Ge2Bi3SbTe8 (Cm)

Ge2Bi3SbTe8 was derived from GeSb2Te4 (R3m) by replacing 75% of the Sb by Bi in an ordered pattern.

How was it computed?
VASP relaxed the cell in rev-vdW-DF2, with PBE PAW potentials (Ge_d, Sb, Te, Bi_d), a 500 eV cutoff, Gaussian smearing of 0.02 eV. That geometry also served for the hybrid HSE06 (VASP) and r2SCAN+rVV10 (VASP).

Computing times, on virtual CPUs of a shared Intel Xeon server
Method | k-points | One run
rev-vdW-DF2 (VASP) | 6×3×6 | 3.2 min on 16 CPUs
r2SCAN+rVV10 (VASP) | 6×3×6 | 7.3 min on 6 CPUs
SCAN+rVV10 (VASP) | 6×3×6 | 8.8 min on 6 CPUs
HSE06 (VASP) | 3×2×3 | 11 min on 16 CPUs
One run is the wall time to compute the 14-atom cell from scratch, at fixed geometry with those k-points, plus any analysis of its bands, orbitals and charges, which differs between methods.

Spin-orbit coupling is left out of the properties listed below, though the crystal holds Bi, Sb and Te.

What does the calculation predict?
Property | Method and value
Band gap (eV) | rev-vdW-DF2 gives 0.30, HSE06 gives 0.56, r2SCAN+rVV10 gives 0.41
Formation energy (eV/atom) | rev-vdW-DF2 gives −0.149
Volume per atom (Å³) | rev-vdW-DF2 gives 32.83
Harmonic-mean hole mass (m_e) | r2SCAN+rVV10 gives 0.41

In rev-vdW-DF2 the gap is indirect; the valence edge is mainly Te p.

Where are the atoms?
The crystal is monoclinic (Cm). Its primitive cell in POSCAR format:
Ge2Bi3SbTe8
1.0
-4.3011 0 0
0 -7.4567 0.0053
2.1506 1.2326 14.33
Ge Bi Sb Te
2 3 1 8
Direct
0.9926 0.9987 0.9853
0.4914 0.4975 0.9827
0.6282 0.8761 0.2564
0.1314 0.3768 0.2628
0.7737 0.2582 0.5473
0.2751 0.7565 0.5502
0.835 0.9365 0.67
0.3355 0.4527 0.6711
0.9424 0.3134 0.8849
0.4431 0.8167 0.8863
0.0658 0.6864 0.1316
0.5667 0.1913 0.1334
0.2013 0.0637 0.4027
0.7025 0.5705 0.405

Ge has 6 Te at 2.86 to 3.28 Å; Bi has 6 Te at 3.06 to 3.25 Å; Sb has 6 Te at 2.97 to 3.25 Å.